Crystal record: KInS2 (C2)

This crystal was derived from KAlS2 (C2) by replacing Al by In.

Method
VASP relaxed the cell in r2SCAN, with PBE PAW potentials (S, K_sv, In_d), a 450 eV cutoff, Gaussian smearing of 0.02 eV. That geometry also served for the hybrid r2SCAN0 (VASP). A copy was also relaxed with PBEsol (VASP).

Computing times, on virtual CPUs of a shared AMD EPYC server
Method | k-points | One run
r2SCAN (VASP) | 4×4×5 | not given
r2SCAN (GPAW) | 4×4×5 | 16 min on 8 CPUs
PBEsol (VASP) | 4×4×5 | not given
mBEEF (VASP) | 4×4×5 | not given
SCAN (VASP) | 4×4×5 | not given
r2SCAN0 (VASP) | 2×2×3 | not given
One run is the wall time to compute the 8-atom cell from scratch, at fixed geometry with those k-points, plus any analysis of its bands, orbitals and charges, which differs between methods.

The formation energy's elemental references include the S8 molecule. r2SCAN0 is a global hybrid on r2SCAN. r2SCAN0 typically makes a semiconductor's gap 0.7 eV too wide.

Structure
The crystal is monoclinic (C2). Its primitive cell in extended XYZ format, in Å:
8
Lattice="6.1262 -3.6533 -0.4182 6.1262 3.6533 -0.4182 -1.7086 0 6.3633" pbc="T T T"
In 6.126 0.572 -0.418
In 5.272 0.671 2.763
S 6.056 1.99 4.714
S 4.487 1.99 0.813
S 7.022 -0.599 1.568
S 3.522 -0.599 3.959
K 1.6 0.054 1.504
K 8.944 0.054 4.023

K has 3 S at 3.12 to 3.23 Å; In has 4 S at 2.47 to 2.49 Å.

Properties
Property | r2SCAN | r2SCAN0 | PBEsol
Band gap (eV) | 2.86 | 4.33 | 2.30
Formation energy (eV/atom) | −1.066 | n/a | −0.868
Volume per atom (Å³) | 34.95 | n/a | 33.98
Harmonic-mean electron mass (m_e) | 0.384 | n/a | 0.361
Harmonic-mean hole mass (m_e) | 0.94 | n/a | 0.79

In r2SCAN the gap is direct; the valence edge is mainly S p; the conduction edge is mainly S s, In s and S p. The hybrid HSE06 in the program VASP has no result, as it relaxes the crystal to another structure.

Stability
At 0 K, the machine-learned potential PET-MAD-S 1.6 finds a vibration that is very soft or unstable.